Relaxed structures: LaPt4Ag

In LaPt4Ag, one Pt atom in 16 was replaced by Ni, Cu or Pd. All runs used one cell of 24 atoms, in which the atoms and the lattice relaxed.

LaPt4Ag (F-43m), relaxed in HISS:
{"group": "F-43m", "cell": {"a": 7.611}, "sites": [["Ag", "4d", 0.25, 0.25, 0.75], ["La", "4a", 0, 0, 0], ["Pt", "16e", 0.1243, 0.1243, 0.3757]]}

Ni substituting for Pt in LaPt4Ag (F-43m), 1 in 16, relaxed in r2SCAN:
{"group": "R3m", "cell": {"a": 10.804, "c": 13.062}, "sites": [["Ag", "3a", 0, 0, 0.7511], ["Ag", "9b", 0.1698, 0.3396, 0.0815], ["La", "3a", 0, 0, 0.0035], ["La", "9b", 0.168, 0.336, 0.332], ["Ni", "3a", 0, 0, 0.375], ["Pt", "9b", 0.0016, 0.5008, 0.3764], ["Pt", "9b", 0.0825, 0.165, 0.534], ["Pt", "9b", 0.1669, 0.0834, 0.2143], ["Pt", "18c", 0.001, 0.2499, 0.876]]}

Ni substituting for Pt in LaPt4Ag (F-43m), 1 in 16, relaxed in PBEsol:
{"group": "R3m", "cell": {"a": 10.711, "c": 12.953}, "sites": [["Ag", "3a", 0, 0, 0.7503], ["Ag", "9b", 0.1696, 0.3391, 0.0817], ["La", "3a", 0, 0, 0.0029], ["La", "9b", 0.1677, 0.3354, 0.3322], ["Ni", "3a", 0, 0, 0.3751], ["Pt", "9b", 0.0015, 0.5007, 0.3763], ["Pt", "9b", 0.0825, 0.165, 0.535], ["Pt", "9b", 0.1667, 0.0834, 0.2137], ["Pt", "18c", 0.0009, 0.25, 0.8759]]}

Ni substituting for Pt in LaPt4Ag (F-43m), 1 in 16, relaxed in r2SCAN+rVV10:
{"group": "R3m", "cell": {"a": 10.756, "c": 13.001}, "sites": [["Ag", "3a", 0, 0, 0.7506], ["Ag", "9b", 0.1694, 0.3388, 0.0817], ["La", "3a", 0, 0, 0.0034], ["La", "9b", 0.1679, 0.3358, 0.332], ["Ni", "3a", 0, 0, 0.375], ["Pt", "9b", 0.0015, 0.5008, 0.3763], ["Pt", "9b", 0.0825, 0.165, 0.5341], ["Pt", "9b", 0.1669, 0.0835, 0.2143], ["Pt", "18c", 0.0009, 0.2499, 0.876]]}

Ni substituting for Pt in LaPt4Ag (F-43m), 1 in 16, relaxed in HSE06:
{"group": "R3m", "cell": {"a": 10.783, "c": 13.047}, "sites": [["Ag", "3a", 0, 0, 0.7504], ["Ag", "9b", 0.1687, 0.3375, 0.0819], ["La", "3a", 0, 0, 0.0027], ["La", "9b", 0.1677, 0.3354, 0.3322], ["Ni", "3a", 0, 0, 0.3753], ["Pt", "9b", 0.0011, 0.5005, 0.3762], ["Pt", "9b", 0.0825, 0.165, 0.535], ["Pt", "9b", 0.1668, 0.0834, 0.2139], ["Pt", "18c", 0.0009, 0.2502, 0.8757]]}

Cu substituting for Pt in LaPt4Ag (F-43m), 1 in 16, relaxed in r2SCAN:
{"group": "R3m", "cell": {"a": 10.823, "c": 13.066}, "sites": [["Ag", "3a", 0, 0, 0.7501], ["Ag", "9b", 0.1692, 0.3383, 0.0816], ["Cu", "3a", 0, 0, 0.3757], ["La", "3a", 0, 0, 0.0018], ["La", "9b", 0.1682, 0.3365, 0.3323], ["Pt", "9b", 0.0004, 0.5002, 0.3763], ["Pt", "9b", 0.0824, 0.1648, 0.5375], ["Pt", "9b", 0.1668, 0.0834, 0.212], ["Pt", "18c", 0.0011, 0.2502, 0.8756]]}

Cu substituting for Pt in LaPt4Ag (F-43m), 1 in 16, relaxed in PBEsol:
{"group": "R3m", "cell": {"a": 10.729, "c": 12.957}, "sites": [["Ag", "3a", 0, 0, 0.7499], ["Ag", "9b", 0.1688, 0.3376, 0.0818], ["Cu", "3a", 0, 0, 0.3757], ["La", "3a", 0, 0, 0.0014], ["La", "9b", 0.168, 0.336, 0.3324], ["Pt", "9b", 0.0003, 0.5002, 0.3762], ["Pt", "9b", 0.0824, 0.1648, 0.5381], ["Pt", "9b", 0.1667, 0.0834, 0.2117], ["Pt", "18c", 0.001, 0.2502, 0.8755]]}

Cu substituting for Pt in LaPt4Ag (F-43m), 1 in 16, relaxed in r2SCAN+rVV10:
{"group": "R3m", "cell": {"a": 10.775, "c": 13.004}, "sites": [["Ag", "3a", 0, 0, 0.7499], ["Ag", "9b", 0.1689, 0.3378, 0.0817], ["Cu", "3a", 0, 0, 0.3757], ["La", "3a", 0, 0, 0.0017], ["La", "9b", 0.1682, 0.3363, 0.3323], ["Pt", "9b", 0.0004, 0.5002, 0.3763], ["Pt", "9b", 0.0824, 0.1648, 0.5375], ["Pt", "9b", 0.1669, 0.0834, 0.2121], ["Pt", "18c", 0.0011, 0.2502, 0.8756]]}

Cu substituting for Pt in LaPt4Ag (F-43m), 1 in 16, relaxed in HSE06:
{"group": "R3m", "cell": {"a": 10.806, "c": 13.058}, "sites": [["Ag", "3a", 0, 0, 0.7499], ["Ag", "9b", 0.1682, 0.3365, 0.082], ["Cu", "3a", 0, 0, 0.3759], ["La", "3a", 0, 0, 0.0007], ["La", "9b", 0.168, 0.3361, 0.3325], ["Pt", "9b", 0.0003, 0.5002, 0.3761], ["Pt", "9b", 0.0824, 0.1648, 0.5394], ["Pt", "9b", 0.1667, 0.0834, 0.2105], ["Pt", "18c", 0.0011, 0.2504, 0.8754]]}

Pd substituting for Pt in LaPt4Ag (F-43m), 1 in 16, relaxed in r2SCAN:
{"group": "R3m", "cell": {"a": 10.8, "c": 13.218}, "sites": [["Ag", "3a", 0, 0, 0.7498], ["Ag", "9b", 0.1679, 0.3359, 0.083], ["La", "3a", 0, 0, 0.9995], ["La", "9b", 0.0001, 0.5001, 0.9999], ["Pd", "3a", 0, 0, 0.3761], ["Pt", "9b", 0.0826, 0.1652, 0.543], ["Pt", "9b", 0.1669, 0.0835, 0.2074], ["Pt", "9b", 0.167, 0.3339, 0.709], ["Pt", "18c", 0.0009, 0.2508, 0.8746]]}

Pd substituting for Pt in LaPt4Ag (F-43m), 1 in 16, relaxed in PBEsol:
{"group": "R3m", "cell": {"a": 10.708, "c": 13.103}, "sites": [["Ag", "3a", 0, 0, 0.7499], ["Ag", "9b", 0.1678, 0.3355, 0.0831], ["La", "3a", 0, 0, 0.9996], ["La", "9b", 0.0001, 0.5001, 0.9999], ["Pd", "3a", 0, 0, 0.376], ["Pt", "9b", 0.0826, 0.1652, 0.5427], ["Pt", "9b", 0.1669, 0.0834, 0.2075], ["Pt", "9b", 0.1669, 0.3338, 0.709], ["Pt", "18c", 0.0009, 0.2507, 0.8747]]}

Pd substituting for Pt in LaPt4Ag (F-43m), 1 in 16, relaxed in r2SCAN+rVV10:
{"group": "R3m", "cell": {"a": 10.752, "c": 13.157}, "sites": [["Ag", "3a", 0, 0, 0.7499], ["Ag", "9b", 0.1679, 0.3357, 0.083], ["La", "3a", 0, 0, 0.9995], ["La", "9b", 0.0002, 0.5001, 0.9999], ["Pd", "3a", 0, 0, 0.3761], ["Pt", "9b", 0.0826, 0.1652, 0.5428], ["Pt", "9b", 0.1669, 0.3339, 0.709], ["Pt", "9b", 0.1669, 0.0835, 0.2074], ["Pt", "18c", 0.0009, 0.2508, 0.8746]]}

Pd substituting for Pt in LaPt4Ag (F-43m), 1 in 16, relaxed in HISS:
{"group": "R3m", "cell": {"a": 10.765, "c": 13.179}, "sites": [["Ag", "3a", 0, 0, 0.7494], ["Ag", "9b", 0.1671, 0.3343, 0.0834], ["La", "3a", 0, 0, 0.9987], ["La", "9b", 0.0007, 0.5003, 0.0001], ["Pd", "3a", 0, 0, 0.3762], ["Pt", "9b", 0.0825, 0.165, 0.5441], ["Pt", "9b", 0.1667, 0.0834, 0.2064], ["Pt", "9b", 0.167, 0.334, 0.709], ["Pt", "18c", 0.001, 0.2511, 0.8745]]}

Pd substituting for Pt in LaPt4Ag (F-43m), 1 in 16, relaxed in HSE06:
{"group": "R3m", "cell": {"a": 10.781, "c": 13.197}, "sites": [["Ag", "3a", 0, 0, 0.7495], ["Ag", "9b", 0.1673, 0.3346, 0.0833], ["La", "3a", 0, 0, 0.999], ["La", "9b", 0.0004, 0.5002, 0], ["Pd", "3a", 0, 0, 0.3761], ["Pt", "9b", 0.0825, 0.1651, 0.5437], ["Pt", "9b", 0.1667, 0.0834, 0.2068], ["Pt", "9b", 0.167, 0.334, 0.7089], ["Pt", "18c", 0.0009, 0.251, 0.8745]]}
